Relaxed structures: AlN

The amount of O in AlN was varied, by putting it in place of one N atom in cells of 36, 16 and 8 atoms. In each cell the atoms and the lattice relaxed.

O substituting for N in AlN (P63mc), 5.56% O, spin-polarized, relaxed in PBEsol (VASP):
{"group": "R3m", "cell": {"a": 9.354, "c": 15.041}, "sites": [["Al", "3a", 0, 0, 0.0217], ["Al", "3a", 0, 0, 0.3475], ["Al", "3a", 0, 0, 0.6817], ["Al", "9b", 0.2209, 0.4419, 0.513], ["Al", "9b", 0.2212, 0.4425, 0.8483], ["Al", "9b", 0.222, 0.111, 0.5151], ["Al", "18c", 0.0007, 0.3338, 0.0145], ["N", "3a", 0, 0, 0.2199], ["N", "3a", 0, 0, 0.5546], ["N", "9b", 0.2217, 0.4435, 0.7212], ["N", "9b", 0.2219, 0.4438, 0.3868], ["N", "9b", 0.2222, 0.1111, 0.388], ["N", "18c", 0.0011, 0.3339, 0.5544], ["O", "3a", 0, 0, 0.8941]]}

O substituting for N in AlN (P63mc), 12.5% O, relaxed in PBEsol (VASP):
16
Lattice="-1.5612 5.0482 -2.7027 1.56 5.0482 2.7034 6.2413 -0.0007 0.0007" pbc="T T T"
O 3.098 5 -1.788
N 0.008 5.069 -1.801
N 1.557 2.547 -0.899
N 4.688 2.534 -0.899
Al 1.534 5.702 -0.885
Al 4.702 5.674 -0.897
N 1.559 7.602 -0.9
N 4.683 7.582 -0.907
Al 4.68 3.135 0.902
Al 1.563 3.159 0.907
N 1.564 5.069 0.894
N 4.679 5.061 0.902
Al 4.687 8.121 0.898
Al 1.556 8.207 0.896
Al 3.116 5.679 1.805
Al 6.249 5.674 1.782

O substituting for N in AlN (P63mc), 25% O, spin-polarized, relaxed in PBEsol (VASP):
8
Lattice="1.5564 0 2.6958 -3.1129 0 0 0 -10.2885 0" pbc="T T T"
Al -1.556 -7.012 0.899
N -1.556 -5.092 0.899
Al -1.556 -2.051 0.899
O -1.556 -0.18 0.899
Al 0 -9.531 1.797
N 0 -7.58 1.797
Al 0 -4.531 1.797
N 0 -2.606 1.797
